Relaxed structures from a DFT study of Sn on P's site in AlP (F-43m)

They can include metastable forms and reference structures, such as a clean host or a free molecule. Learned potentials proposed many of the starting structures, and made any amorphous part.

A periodic cell (Al27P26Sn, charge +1, net moment 2 μB), relaxed in DD-RSH-CAM:
54
Lattice="-8.2175 0 8.2175 0 8.2175 8.2175 -8.2175 8.2175 0" pbc="T T T"
Al -5.484 5.482 0.017
Al -8.197 5.482 2.731
Al -2.736 5.471 2.748
Al -0.184 2.921 2.905
Al -5.283 8.105 2.939
P -4.105 4.102 4.108
P -6.839 6.823 4.141
P -9.605 9.546 4.132
Al -2.735 2.748 5.479
Al -10.955 5.483 5.476
Al -5.466 5.471 5.479
Al -8.19 8.207 5.502
Al -2.734 8.192 5.479
Al -5.466 10.948 5.507
Al -8.222 13.689 5.481
P -6.881 4.137 6.811
P -9.588 6.854 6.846
P -12.302 9.547 6.824
P -4.107 6.84 6.853
P -6.841 9.59 6.857
P -9.58 12.318 6.851
Al -5.317 2.92 8.025
Al -0.194 8.127 8.012
Al -8.213 5.5 8.218
Al -10.933 8.208 8.242
Al -5.474 8.213 8.217
Al -8.208 10.953 8.225
Al -2.77 10.957 8.208
Al -10.95 13.689 8.208
P -9.616 4.135 9.552
P -12.296 6.827 9.594
P -6.847 6.855 9.585
Sn -15.038 9.494 9.608
P -9.577 9.59 9.591
P -4.115 9.592 9.582
P -12.305 12.34 9.612
P -6.844 12.329 9.587
P -9.6 15.056 9.587
Al -5.482 5.496 10.95
Al -2.761 8.212 10.937
Al -8.215 8.213 10.957
Al -10.927 10.948 10.965
Al -5.478 10.956 10.952
P -9.578 6.84 12.324
P -6.849 9.592 12.315
P -15.035 12.342 12.349
P -9.582 12.354 12.313
P -12.326 15.068 12.321
P -12.258 9.618 12.392
Al -5.495 8.212 13.668
Al -8.224 10.958 13.659
P -9.651 9.632 14.997
P -15.06 15.053 15.045
P -12.334 12.354 15.069

A periodic cell (Al27P26Sn, charge -1), relaxed in DD-RSH-CAM:
54
Lattice="-8.2175 0 8.2175 0 8.2175 8.2175 -8.2175 8.2175 0" pbc="T T T"
Al -5.473 2.744 2.742
Al -8.216 5.487 2.742
Al -10.949 8.214 2.74
Al -0.085 2.824 2.829
Al -5.4 8.141 2.813
P -4.104 4.119 4.111
P -6.844 6.828 4.134
P -9.618 9.587 4.142
Al -8.213 2.735 5.491
Al -5.488 5.484 5.476
Al -13.693 8.214 5.481
Al -8.214 8.214 5.474
Al -10.954 10.952 5.477
P -6.842 4.139 6.818
P -4.103 6.85 6.841
P -12.29 9.586 6.811
P -6.847 9.59 6.847
P -9.589 12.339 6.842
P -9.58 6.845 6.851
Al -5.383 2.825 8.127
Al -0.076 8.136 8.138
Al -10.941 2.735 8.218
Al -13.69 5.486 8.216
Al -8.21 5.465 8.22
Al -10.958 8.214 8.216
Al -5.471 8.214 8.213
Al -8.219 10.964 8.212
Al -10.954 13.702 8.227
P -9.613 4.14 9.589
P -12.297 6.826 9.588
P -6.845 6.85 9.587
Sn -15.064 9.607 9.583
P -9.585 9.591 9.584
P -4.105 9.59 9.588
P -6.847 12.333 9.586
P -12.293 12.359 9.586
P -9.613 15.042 9.585
Al -10.955 5.482 10.945
Al -8.219 8.214 10.96
Al -10.965 10.952 10.956
Al -13.696 13.684 10.954
P -9.59 6.85 12.33
P -12.302 9.585 12.348
P -6.845 9.59 12.326
P -9.582 12.321 12.324
P -12.326 15.062 12.323
P -15.063 12.358 12.356
Al -10.955 8.234 13.694
Al -13.693 10.952 13.685
Al -16.421 13.701 13.695
Al -10.953 13.689 13.697
P -9.608 9.585 15.041
P -15.063 15.042 15.036
P -12.325 12.321 15.067

A periodic cell (Al27P26Sn, charge +1), relaxed in DD-RSH-CAM:
54
Lattice="-8.2175 0 8.2175 0 8.2175 8.2175 -8.2175 8.2175 0" pbc="T T T"
Al -2.733 5.457 2.748
Al -5.308 8.043 2.922
P -9.505 9.588 4.031
P -4.107 4.082 4.105
P -6.852 6.783 4.15
Al -2.74 2.741 5.478
Al -10.953 5.496 5.478
Al -5.465 5.459 5.48
Al -8.174 8.221 5.476
Al -2.736 8.187 5.477
Al -5.447 10.937 5.497
Al -8.226 13.674 5.473
P -6.922 4.175 6.804
P -4.108 6.827 6.848
P -9.611 6.914 6.826
P -6.834 9.592 6.849
P -9.584 12.297 6.846
P -12.405 9.591 6.928
Al -0.166 8.044 8.036
Al -5.424 3.058 8.152
Al -8.234 5.564 8.197
Al -5.465 8.215 8.208
Al -8.21 10.941 8.224
Al -2.748 10.937 8.192
Al -10.957 13.675 8.205
Al -5.481 13.672 8.224
Al -10.962 8.224 8.26
P -9.616 4.165 9.514
P -12.288 6.788 9.586
P -6.844 6.877 9.586
Sn -15.05 9.366 9.574
P -9.586 9.593 9.598
P -4.104 9.593 9.574
P -6.846 12.313 9.586
P -9.624 15.006 9.587
P -12.29 12.387 9.658
Al -2.73 8.223 10.915
Al -5.481 10.941 10.949
Al -8.21 13.672 10.949
Al -8.278 3.053 11.03
Al -5.453 5.565 10.976
Al -8.223 8.215 10.964
Al -10.942 10.939 10.981
P -9.582 6.827 12.322
P -6.857 9.594 12.324
P -9.594 12.34 12.331
P -12.298 15.133 12.349
P -12.278 9.579 12.372
P -14.985 12.385 12.364
Al -5.515 8.224 13.699
Al -8.241 10.94 13.679
P -9.629 9.579 15.017
P -15.057 15 15.02
P -12.314 12.34 15.06

A periodic cell (Al27P26Sn, charge +3), relaxed in DD-RSH-CAM:
54
Lattice="-8.2175 0 8.2175 0 8.2175 8.2175 -8.2175 8.2175 0" pbc="T T T"
Al -2.742 5.482 2.763
Al -0.25 3.084 2.992
Al -5.201 7.953 3.018
P -4.119 4.102 4.095
P -6.887 6.817 4.128
P -9.569 9.541 4.096
Al -2.739 2.789 5.477
Al -10.954 5.481 5.478
Al -5.453 5.482 5.472
Al -0.023 5.48 5.481
Al -8.186 8.22 5.526
Al -2.736 8.203 5.478
Al -5.468 10.937 5.524
P -6.908 4.153 6.805
P -9.598 6.867 6.834
P -4.109 6.85 6.848
P -12.339 9.543 6.864
P -6.837 9.589 6.863
P -9.573 12.315 6.858
Al -0.272 7.955 7.94
Al -5.227 3.088 7.964
Al -8.214 5.545 8.215
Al -2.732 5.481 8.188
Al -10.907 8.222 8.245
Al -5.476 8.215 8.22
Al -8.206 10.94 8.227
Al -2.78 10.938 8.211
Al -5.486 13.642 8.227
P -9.623 4.15 9.522
P -12.306 6.819 9.543
P -6.844 6.865 9.586
Sn -15.056 9.46 9.574
P -9.57 9.589 9.595
P -4.12 9.59 9.578
P -6.846 12.308 9.587
P -9.606 15.032 9.63
P -12.284 12.366 9.652
Al -2.783 8.223 10.93
Al -5.484 10.941 10.947
Al -8.203 13.642 10.948
Al -5.474 5.546 10.959
Al -8.211 8.214 10.954
Al -10.908 10.938 10.964
P -9.583 6.851 12.323
P -6.853 9.591 12.311
P -9.59 12.336 12.332
P -12.311 15.085 12.34
P -12.29 9.619 12.359
P -14.998 12.364 12.365
Al -5.503 8.223 13.648
Al -8.219 10.94 13.652
P -9.618 9.62 15.029
P -15.021 15.031 15.042
P -12.318 12.336 15.06

A periodic cell (Al27P26Sn, charge +2, net moment 1 μB), relaxed in DD-RSH-CAM:
54
Lattice="-8.2175 0 8.2175 0 8.2175 8.2175 -8.2175 8.2175 0" pbc="T T T"
Al -5.471 2.742 2.745
Al -2.733 5.489 2.764
Al -0.215 2.97 2.969
Al -5.236 7.998 2.98
P -4.106 4.119 4.111
P -6.872 6.832 4.138
P -9.611 9.558 4.15
Al -2.732 2.776 5.487
Al -10.949 5.485 5.485
Al -5.453 5.488 5.485
Al -0.01 5.488 5.489
Al -8.2 8.227 5.525
Al -2.731 8.217 5.486
Al -5.475 10.953 5.521
P -6.874 4.148 6.823
P -12.286 9.557 6.825
P -9.582 6.854 6.852
P -4.102 6.863 6.856
P -6.839 9.595 6.869
P -9.572 12.334 6.862
Al -5.248 2.97 8.002
Al -0.222 8.002 7.994
Al -8.203 5.518 8.23
Al -2.729 5.487 8.205
Al -10.909 8.228 8.234
Al -5.472 8.222 8.229
Al -8.206 10.958 8.229
Al -2.765 10.953 8.231
Al -5.478 13.663 8.233
P -9.612 4.148 9.559
P -12.297 6.832 9.558
P -6.839 6.864 9.595
Sn -15.056 9.608 9.592
P -9.566 9.595 9.596
P -4.112 9.594 9.595
P -6.84 12.323 9.596
P -12.285 12.364 9.63
P -9.601 15.048 9.63
Al -5.475 5.518 10.96
Al -8.206 8.222 10.962
Al -2.768 8.228 10.958
Al -10.914 10.952 10.96
Al -8.201 13.664 10.959
P -9.578 6.862 12.333
P -6.84 9.595 12.32
P -9.581 12.336 12.338
P -12.317 15.073 12.338
P -12.291 9.628 12.362
P -15.023 12.364 12.367
Al -5.479 8.229 13.667
Al -8.202 10.952 13.671
P -9.608 9.629 15.045
P -12.314 12.338 15.069
P -15.022 15.048 15.051

A periodic cell (Al27P26Sn, net moment 1 μB), relaxed in HSE06:
54
Lattice="-8.2175 0 8.2175 0 8.2175 8.2175 -8.2175 8.2175 0" pbc="T T T"
Al -5.474 2.734 2.743
Al -2.738 5.468 2.737
Al -5.372 8.092 2.854
P -4.104 4.101 4.115
P -6.854 6.807 4.147
P -9.573 9.591 4.099
Al -10.955 5.479 5.482
Al -5.483 5.468 5.481
Al -8.201 8.219 5.479
Al -2.738 8.213 5.482
Al -10.956 10.948 5.481
Al -5.467 10.941 5.486
Al -8.213 13.685 5.481
P -6.882 4.146 6.821
P -4.104 6.834 6.845
P -9.594 6.872 6.842
P -9.592 12.318 6.846
P -12.338 9.59 6.864
P -6.843 9.588 6.854
Al -5.408 2.916 8.143
Al -0.103 8.091 8.107
Al -8.223 5.507 8.216
Al -10.959 8.217 8.236
Al -5.468 8.21 8.213
Al -2.739 10.943 8.211
Al -8.22 10.951 8.219
Al -10.957 13.686 8.224
Al -5.481 13.687 8.227
P -9.613 4.145 9.56
P -12.292 6.809 9.588
P -6.847 6.862 9.59
Sn -15.068 9.511 9.59
P -9.587 9.588 9.594
P -4.107 9.587 9.586
P -6.848 12.316 9.589
P -12.299 12.362 9.62
P -9.621 15.026 9.592
Al -2.734 8.218 10.944
Al -8.285 2.917 11.034
Al -5.47 5.508 10.966
Al -8.226 8.21 10.967
Al -10.954 10.942 10.97
Al -8.213 13.687 10.953
P -9.592 6.834 12.333
P -6.851 9.588 12.325
P -9.587 12.329 12.329
P -12.317 15.09 12.338
P -12.301 9.576 12.355
P -15.031 12.365 12.359
Al -5.492 8.219 13.701
Al -8.226 10.94 13.695
P -9.611 9.577 15.043
P -15.058 15.022 15.031
P -12.324 12.329 15.068

A periodic cell (Al27P26Sn, net moment 1 μB), relaxed in DD-RSH-CAM:
54
Lattice="-8.2175 0 8.2175 0 8.2175 8.2175 -8.2175 8.2175 0" pbc="T T T"
Al -5.474 2.734 2.743
Al -2.738 5.468 2.736
Al -5.37 8.091 2.856
P -4.105 4.102 4.115
P -6.854 6.807 4.147
P -9.574 9.59 4.1
Al -10.955 5.478 5.482
Al -5.483 5.468 5.481
Al -8.201 8.219 5.479
Al -2.738 8.214 5.482
Al -10.956 10.948 5.481
Al -5.467 10.94 5.485
Al -8.213 13.685 5.481
P -6.882 4.146 6.82
P -4.104 6.835 6.845
P -9.594 6.872 6.842
P -9.592 12.319 6.847
P -12.337 9.589 6.863
P -6.843 9.588 6.854
Al -5.404 2.919 8.14
Al -0.105 8.09 8.105
Al -8.223 5.507 8.216
Al -10.959 8.216 8.237
Al -5.468 8.21 8.213
Al -2.739 10.942 8.211
Al -8.22 10.951 8.219
Al -10.957 13.686 8.225
Al -5.481 13.686 8.227
P -9.614 4.145 9.56
P -12.293 6.809 9.588
P -6.847 6.862 9.59
Sn -15.068 9.512 9.59
P -9.587 9.588 9.594
P -4.107 9.587 9.586
P -6.848 12.316 9.589
P -12.298 12.362 9.62
P -9.62 15.026 9.592
Al -2.734 8.217 10.944
Al -8.289 2.92 11.038
Al -5.47 5.508 10.966
Al -8.226 8.21 10.968
Al -10.954 10.941 10.97
Al -8.212 13.687 10.954
P -9.592 6.834 12.334
P -6.851 9.588 12.325
P -9.587 12.329 12.329
P -12.317 15.09 12.338
P -12.3 9.576 12.356
P -15.031 12.366 12.36
Al -5.493 8.219 13.701
Al -8.226 10.939 13.695
P -9.611 9.577 15.043
P -15.058 15.022 15.031
P -12.325 12.329 15.068
